Relaxed structures: MoS2

In MoS2, one Mo atom in 12 was replaced by V or Bi. All runs used one cell of 36 atoms, in which the atoms and the lattice relaxed.

V substituting for Mo in MoS2 (R3m), 1 in 12, relaxed in r2SCAN+D3(BJ):
36
Lattice="-1.582 6.4176 6.0372 6.3488 1.8387 -6.0372 -7.9518 -0.9132 -6.052" pbc="T T T"
S -1.596 2.758 -7.593
S 1.584 2.757 -7.589
Mo -6.361 1.839 -6.052
Mo -4.773 4.589 -6.052
Mo -3.184 1.838 -6.049
Mo -0.008 1.84 -6.044
Mo 3.169 1.839 -6.04
Mo -1.596 4.591 -6.048
S -6.399 -0.016 -4.539
S -3.188 0.005 -4.502
S 4.795 2.736 -4.528
S -4.772 2.755 -4.507
S -1.599 2.759 -4.502
S 1.583 2.757 -4.499
S -3.186 5.55 -4.539
S -0.012 5.511 -4.503
S -6.358 3.671 -1.554
S -3.178 3.668 -1.551
S -4.768 6.421 -1.556
S -1.589 6.421 -1.55
S -1.553 0.897 -1.515
S 1.554 0.896 -1.512
S 0.002 3.666 -1.546
S 3.183 3.667 -1.545
S 1.593 6.422 -1.546
S 4.768 6.462 -1.512
V 0 0 0.001
Mo -4.769 2.754 -0.007
Mo -1.59 2.753 -0.003
Mo -6.356 5.504 -0.011
Mo -3.18 5.505 -0.007
Mo 0.002 5.503 -0.003
S -3.179 3.668 1.538
S 0 3.667 1.541
S -1.591 6.422 1.537
S 1.591 6.423 1.541

V substituting for Mo in MoS2 (R3m), 1 in 12, relaxed in rVV10:
36
Lattice="-1.6057 6.5117 6.0868 6.4422 1.8653 -6.0868 -8.0677 -0.9268 -6.1006" pbc="T T T"
S -1.619 2.798 -7.665
S 1.607 2.797 -7.661
Mo -6.453 1.866 -6.101
Mo -3.23 1.865 -6.097
Mo -0.008 1.867 -6.093
Mo 3.216 1.865 -6.09
Mo -4.842 4.655 -6.101
Mo -1.619 4.657 -6.097
S -6.492 -0.016 -4.565
S 4.865 2.776 -4.555
S -3.232 5.63 -4.565
S -3.234 0.005 -4.528
S -4.841 2.795 -4.533
S -1.622 2.798 -4.528
S 1.607 2.797 -4.525
S -0.011 5.591 -4.53
S -6.452 3.725 -1.576
S -3.225 3.722 -1.574
S 0.002 3.72 -1.568
S 3.229 3.72 -1.568
S -4.838 6.515 -1.578
S -1.612 6.515 -1.573
S 1.616 6.515 -1.568
S -1.576 0.91 -1.538
S 1.578 0.91 -1.535
S 4.838 6.556 -1.535
V 0 0 0.001
Mo -4.839 2.794 -0.006
Mo -1.613 2.794 -0.003
Mo -6.448 5.585 -0.01
Mo -3.226 5.585 -0.006
Mo 0.001 5.584 -0.003
S -3.225 3.722 1.561
S 0 3.721 1.564
S -1.614 6.516 1.56
S 1.614 6.517 1.564

Bi substituting for Mo in MoS2 (R3m), 1 in 12, spin-polarized, relaxed in r2SCAN+D3(BJ):
36
Lattice="-1.6359 6.5589 6.0921 6.4981 1.8627 -6.0921 -8.1169 -0.9281 -6.0855" pbc="T T T"
S -1.593 2.716 -7.644
S 1.53 2.833 -7.621
Mo -0.011 1.834 -6.08
Mo -6.404 1.934 -6.087
Mo -3.216 1.857 -6.089
Mo 3.109 1.921 -6.08
Mo -1.612 4.536 -6.094
Mo -4.877 4.579 -6.087
Mo 1.568 4.709 -6.086
S -0.044 5.64 -4.581
S -3.165 0.022 -4.537
S -6.262 0.089 -4.527
S -1.601 2.73 -4.537
S -4.834 2.791 -4.521
S 1.532 2.84 -4.54
S 4.623 2.945 -4.516
S -3.208 5.378 -4.527
S 1.875 1.036 -1.593
S -1.907 1.101 -1.578
S 3.278 3.722 -1.565
S 4.902 6.28 -1.593
S -4.785 6.581 -1.552
S -0.01 3.729 -1.5
S -6.537 3.774 -1.513
S -3.324 3.817 -1.529
S -1.589 6.532 -1.524
S 1.628 6.566 -1.5
Bi -0.05 0.029 -0.042
Mo -1.745 2.906 0.012
Mo 0.014 5.606 0.016
Mo -6.37 5.687 -0.002
Mo -3.23 5.651 0.012
S 0.002 3.719 1.517
S 1.642 6.561 1.517
S -3.329 3.812 1.552
S -1.592 6.533 1.556

Bi substituting for Mo in MoS2 (R3m), 1 in 12, spin-polarized, relaxed in rVV10:
36
Lattice="-1.6591 6.6612 6.116 6.5983 1.8938 -6.116 -8.239 -0.9465 -6.1072" pbc="T T T"
S -1.614 2.756 -7.687
S 1.553 2.877 -7.663
Mo -3.262 1.883 -6.11
Mo -0.009 1.861 -6.101
Mo -6.497 1.959 -6.108
Mo 3.157 1.953 -6.102
Mo -4.945 4.647 -6.108
Mo -1.633 4.607 -6.117
Mo 1.592 4.784 -6.108
S -0.042 5.727 -4.58
S -3.211 0.019 -4.539
S -6.349 0.095 -4.525
S -4.904 2.831 -4.522
S -1.622 2.772 -4.539
S 1.555 2.884 -4.541
S 4.689 2.996 -4.515
S -3.257 5.451 -4.525
S -1.947 1.124 -1.605
S 1.913 1.063 -1.623
S 3.33 3.781 -1.585
S 4.975 6.366 -1.623
S -4.853 6.681 -1.571
S -6.634 3.83 -1.534
S -0.009 3.787 -1.52
S -3.374 3.878 -1.547
S -1.609 6.632 -1.543
S 1.655 6.669 -1.52
Bi -0.047 0.027 -0.052
Mo -1.772 2.951 0.014
Mo -3.275 5.739 0.015
Mo 0.018 5.693 0.018
Mo -6.465 5.772 -0.001
S 0.004 3.776 1.539
S 1.671 6.664 1.539
S -3.379 3.872 1.575
S -1.612 6.634 1.581
